Relaxed structures: Ti2Rh4Ni2B

A uniaxial stress strained Ti2Rh4Ni2B along [110]. Positive strain is tensile. Indices refer to the conventional cell of the ordered crystal (I4/mmm). The atoms and the rest of the lattice relaxed, so that the only stress is the imposed one.

Ti2Rh4Ni2B (I4/mmm), relaxed in HSE06:
{"group": "I4/mmm", "cell": {"a": 5.522, "c": 7.355}, "sites": [["B", "2a", 0, 0, 0], ["Ni", "4e", 0, 0, 0.259], ["Rh", "8h", 0.2428, 0.2428, 0.5], ["Ti", "4d", 0, 0.5, 0.25]]}

Ti2Rh4Ni2B (I4/mmm), -1% uniaxial strain along [110], relaxed in r2SCAN:
{"group": "Fmmm", "cell": {"a": 7.4, "b": 7.766, "c": 7.874}, "sites": [["B", "4a", 0, 0, 0], ["Ni", "8g", 0.2404, 0, 0.5], ["Rh", "8h", 0, 0.2413, 0.5], ["Rh", "8i", 0, 0, 0.2574], ["Ti", "8f", 0.25, 0.25, 0.25]]}

Ti2Rh4Ni2B (I4/mmm), -1% uniaxial strain along [110], relaxed in PBEsol:
{"group": "Fmmm", "cell": {"a": 7.386, "b": 7.722, "c": 7.828}, "sites": [["B", "4a", 0, 0, 0], ["Ni", "8g", 0.2402, 0, 0.5], ["Rh", "8h", 0, 0.2408, 0.5], ["Rh", "8i", 0, 0, 0.2579], ["Ti", "8f", 0.25, 0.25, 0.25]]}

Ti2Rh4Ni2B (I4/mmm), -1% uniaxial strain along [110], relaxed in HSE06:
{"group": "Fmmm", "cell": {"a": 7.377, "b": 7.732, "c": 7.845}, "sites": [["B", "4a", 0, 0, 0], ["Ni", "8g", 0.2415, 0, 0.5], ["Rh", "8h", 0, 0.2419, 0.5], ["Rh", "8i", 0, 0, 0.2567], ["Ti", "8f", 0.25, 0.25, 0.25]]}

Ti2Rh4Ni2B (I4/mmm), +1% uniaxial strain along [110], relaxed in r2SCAN:
{"group": "Fmmm", "cell": {"a": 7.35, "b": 7.817, "c": 7.923}, "sites": [["B", "4a", 0, 0, 0], ["Ni", "8g", 0.2394, 0, 0.5], ["Rh", "8h", 0, 0.2418, 0.5], ["Rh", "8i", 0, 0, 0.2569], ["Ti", "8f", 0.25, 0.25, 0.25]]}

Ti2Rh4Ni2B (I4/mmm), +1% uniaxial strain along [110], relaxed in PBEsol:
{"group": "Fmmm", "cell": {"a": 7.337, "b": 7.773, "c": 7.878}, "sites": [["B", "4a", 0, 0, 0], ["Ni", "8g", 0.2393, 0, 0.5], ["Rh", "8h", 0, 0.2413, 0.5], ["Rh", "8i", 0, 0, 0.2574], ["Ti", "8f", 0.25, 0.25, 0.25]]}

Ti2Rh4Ni2B (I4/mmm), +1% uniaxial strain along [110], relaxed in HSE06:
{"group": "Fmmm", "cell": {"a": 7.333, "b": 7.777, "c": 7.888}, "sites": [["B", "4a", 0, 0, 0], ["Ni", "8g", 0.2406, 0, 0.5], ["Rh", "8h", 0, 0.2424, 0.5], ["Rh", "8i", 0, 0, 0.2563], ["Ti", "8f", 0.25, 0.25, 0.25]]}

Ti2Rh4Ni2B (I4/mmm), +2% uniaxial strain along [110], relaxed in r2SCAN:
{"group": "Fmmm", "cell": {"a": 7.327, "b": 7.791, "c": 8.002}, "sites": [["B", "4a", 0, 0, 0], ["Ni", "8g", 0.239, 0, 0.5], ["Rh", "8h", 0, 0.2415, 0.5], ["Rh", "8i", 0, 0, 0.2561], ["Ti", "8f", 0.25, 0.25, 0.25]]}

Ti2Rh4Ni2B (I4/mmm), +2% uniaxial strain along [110], relaxed in PBEsol:
{"group": "Fmmm", "cell": {"a": 7.314, "b": 7.748, "c": 7.956}, "sites": [["B", "4a", 0, 0, 0], ["Ni", "8g", 0.2388, 0, 0.5], ["Rh", "8h", 0, 0.241, 0.5], ["Rh", "8i", 0, 0, 0.2566], ["Ti", "8f", 0.25, 0.25, 0.25]]}

Ti2Rh4Ni2B (I4/mmm), +2% uniaxial strain along [110], relaxed in HSE06:
{"group": "Fmmm", "cell": {"a": 7.309, "b": 7.749, "c": 7.966}, "sites": [["B", "4a", 0, 0, 0], ["Ni", "8g", 0.2401, 0, 0.5], ["Rh", "8h", 0, 0.2421, 0.5], ["Rh", "8i", 0, 0, 0.2554], ["Ti", "8f", 0.25, 0.25, 0.25]]}

Ti2Rh4Ni2B (I4/mmm), +2% uniaxial strain along [110], other dimensions held, relaxed in r2SCAN:
{"group": "Fmmm", "cell": {"a": 7.374, "b": 7.845, "c": 8.002}, "sites": [["B", "4a", 0, 0, 0], ["Ni", "8g", 0.2392, 0, 0.5], ["Rh", "8h", 0, 0.2419, 0.5], ["Rh", "8i", 0, 0, 0.2563], ["Ti", "8f", 0.25, 0.25, 0.25]]}

Ti2Rh4Ni2B (I4/mmm), +2% uniaxial strain along [110], other dimensions held, relaxed in PBEsol:
{"group": "Fmmm", "cell": {"a": 7.361, "b": 7.8, "c": 7.956}, "sites": [["B", "4a", 0, 0, 0], ["Ni", "8g", 0.2391, 0, 0.5], ["Rh", "8h", 0, 0.2414, 0.5], ["Rh", "8i", 0, 0, 0.2568], ["Ti", "8f", 0.25, 0.25, 0.25]]}

Ti2Rh4Ni2B (I4/mmm), +2% uniaxial strain along [110], other dimensions held, relaxed in HSE06:
{"group": "Fmmm", "cell": {"a": 7.355, "b": 7.81, "c": 7.966}, "sites": [["B", "4a", 0, 0, 0], ["Ni", "8g", 0.2404, 0, 0.5], ["Rh", "8h", 0, 0.2426, 0.5], ["Rh", "8i", 0, 0, 0.2556], ["Ti", "8f", 0.25, 0.25, 0.25]]}
